Relaxed structures: TiMn2

Biaxial strain was applied to TiMn2 in the (0001) plane. Positive strain is tensile. The atoms and the rest of the lattice relaxed, so that the only stress is the imposed one.

TiMn2 (P63/mmc), relaxed in PBE (VASP):
{"group": "P6_3/mmc", "cell": {"a": 4.729, "c": 7.808}, "sites": [["Mn", "2a", 0, 0, 0], ["Mn", "6h", 0.1722, 0.3444, 0.75], ["Ti", "4f", "1/3", "2/3", 0.063]]}

TiMn2 (P63/mmc), -2% biaxial strain in the (0001) plane, relaxed in PBE (VASP):
{"group": "P6_3/mmc", "cell": {"a": 4.634, "c": 7.965}, "sites": [["Mn", "2a", 0, 0, 0], ["Mn", "6h", 0.1716, 0.3432, 0.75], ["Ti", "4f", "1/3", "2/3", 0.0637]]}

TiMn2 (P63/mmc), -2% biaxial strain in the (0001) plane, relaxed in LDA (CP2K):
{"group": "P6_3/mmc", "cell": {"a": 4.534, "c": 7.814}, "sites": [["Mn", "2a", 0, 0, 0], ["Mn", "6h", 0.1717, 0.3433, 0.75], ["Ti", "4f", "1/3", "2/3", 0.0635]]}

TiMn2 (P63/mmc), -1% biaxial strain in the (0001) plane, relaxed in PBE (VASP):
{"group": "P6_3/mmc", "cell": {"a": 4.682, "c": 7.883}, "sites": [["Mn", "2a", 0, 0, 0], ["Mn", "6h", 0.1719, 0.3439, 0.75], ["Ti", "4f", "1/3", "2/3", 0.0634]]}

TiMn2 (P63/mmc), -1% biaxial strain in the (0001) plane, relaxed in LDA (CP2K):
{"group": "P6_3/mmc", "cell": {"a": 4.58, "c": 7.728}, "sites": [["Mn", "2a", 0, 0, 0], ["Mn", "6h", 0.172, 0.344, 0.75], ["Ti", "4f", "1/3", "2/3", 0.0632]]}

TiMn2 (P63/mmc), +1% biaxial strain in the (0001) plane, relaxed in PBE (VASP):
{"group": "P6_3/mmc", "cell": {"a": 4.776, "c": 7.736}, "sites": [["Mn", "2a", 0, 0, 0], ["Mn", "6h", 0.1724, 0.3447, 0.75], ["Ti", "4f", "1/3", "2/3", 0.0625]]}

TiMn2 (P63/mmc), +1% biaxial strain in the (0001) plane, relaxed in LDA (CP2K):
{"group": "P6_3/mmc", "cell": {"a": 4.672, "c": 7.57}, "sites": [["Mn", "2a", 0, 0, 0], ["Mn", "6h", 0.1724, 0.3448, 0.75], ["Ti", "4f", "1/3", "2/3", 0.0626]]}

TiMn2 (P63/mmc), +2% biaxial strain in the (0001) plane, relaxed in PBE (VASP):
{"group": "P6_3/mmc", "cell": {"a": 4.824, "c": 7.664}, "sites": [["Mn", "2a", 0, 0, 0], ["Mn", "6h", 0.1725, 0.345, 0.75], ["Ti", "4f", "1/3", "2/3", 0.062]]}

TiMn2 (P63/mmc), +2% biaxial strain in the (0001) plane, relaxed in r2SCAN (VASP):
{"group": "P6_3/mmc", "cell": {"a": 4.785, "c": 7.609}, "sites": [["Mn", "2a", 0, 0, 0], ["Mn", "6h", 0.1727, 0.3454, 0.75], ["Ti", "4f", "1/3", "2/3", 0.0619]]}

TiMn2 (P63/mmc), +2% biaxial strain in the (0001) plane, relaxed in LDA (CP2K):
{"group": "P6_3/mmc", "cell": {"a": 4.719, "c": 7.493}, "sites": [["Mn", "2a", 0, 0, 0], ["Mn", "6h", 0.1725, 0.345, 0.75], ["Ti", "4f", "1/3", "2/3", 0.0622]]}

TiMn2 (P63/mmc), +2% biaxial strain in the (0001) plane, other dimensions held, relaxed in PBE (VASP):
{"group": "P6_3/mmc", "cell": {"a": 4.824, "c": 7.808}, "sites": [["Mn", "2a", 0, 0, 0], ["Mn", "6h", 0.1724, 0.3449, 0.75], ["Ti", "4f", "1/3", "2/3", 0.0625]]}

TiMn2 (P63/mmc), +2% biaxial strain in the (0001) plane, other dimensions held, relaxed in LDA (CP2K):
{"group": "P6_3/mmc", "cell": {"a": 4.719, "c": 7.648}, "sites": [["Mn", "2a", 0, 0, 0], ["Mn", "6h", 0.1725, 0.3449, 0.75], ["Ti", "4f", "1/3", "2/3", 0.0627]]}
